Computed properties of PbHg3ZnTe5 (R3m)

PbHg3ZnTe5 was derived from CdHg3ZnTe5 (R3m; itself made from Hg4ZnTe5 by substitution) by replacing Cd by Pb.

Method
The geometry is from r2SCAN (our DFT code, 500 eV cutoff) under symmetry constraints. Values from the hybrid HSE06 (our DFT code) and PBEsol (our DFT code) follow a separate relaxation.

Computing times, on virtual CPUs of a shared AMD EPYC server
Method | k-points | One run
r2SCAN (our DFT code) | 6×6×6 | 3 min on 1 CPU
PBEsol (our DFT code) | 6×6×6 | 1.7 min on 1 CPU
r2SCAN+SOC (our DFT code) | 6×6×6 | 2.9 min on 6 CPUs
PBE0 (our DFT code) | 4×4×4 | 1.9 min on 6 CPUs
HSE06 (our DFT code) | 4×4×4 | 1.7 min on 6 CPUs
One run is the wall time to compute the 10-atom cell from scratch, at fixed geometry with those k-points, plus any analysis of its bands, orbitals and charges, which differs between methods. Semilocal runs correct the energies, forces and stresses of PBE0 (our DFT code) and HSE06 (our DFT code) for a coarse k-mesh, and a single run's time leaves them out.

A machine-learned potential finds that this structure, once disturbed, distorts and gains at least 29 meV per atom. Spin-orbit coupling is left out of the properties listed below, though the crystal holds Hg, Pb and Te. The HSE06 k-mesh is coarse, which can put its gap about 0.1 eV off.

Properties
Method | Band gap (eV) | Formation energy (eV/atom) | Volume per atom (Å³) | Harmonic-mean electron mass (m_e)
r2SCAN | 0.38 | −0.256 | 36.22 | 0.070
HSE06 | 0.76 | −0.316 | 36.25 | 0.119
PBEsol | 0.12 | −0.158 | 35.18 | n/a

In r2SCAN the gap is nearly direct; the valence edge is mainly Te p; the conduction edge is mainly Hg s and Te p. PBE0 typically makes a semiconductor's gap 0.5 eV too wide. The hybrid PBE0 in our DFT code disagrees on the band gap, giving 1.34 eV. SOGGA11 in the program VASP disagrees on the volume per atom, giving 39.43 Å³.

Stability
At 0 K, r2SCAN finds a vibration that is very soft or unstable.

Structure
data_PbHg3ZnTe5
_symmetry_space_group_name_H-M 'R3m'
_symmetry_Int_Tables_number 160
_cell_length_a 4.592
_cell_length_b 4.592
_cell_length_c 59.499
_cell_angle_alpha 90
_cell_angle_beta 90
_cell_angle_gamma 120
loop_
_atom_site_label
_atom_site_fract_x
_atom_site_fract_y
_atom_site_fract_z
Zn1 0 0 0.6058
Pb1 0 0 0.2032
Te1 0 0 0.0482
Te2 0 0 0.4459
Te3 0 0 0.8437
Te4 0 0 0.2601
Te5 0 0 0.6508
Hg1 0 0 0.9999
Hg2 0 0 0.3976
Hg3 0 0 0.7949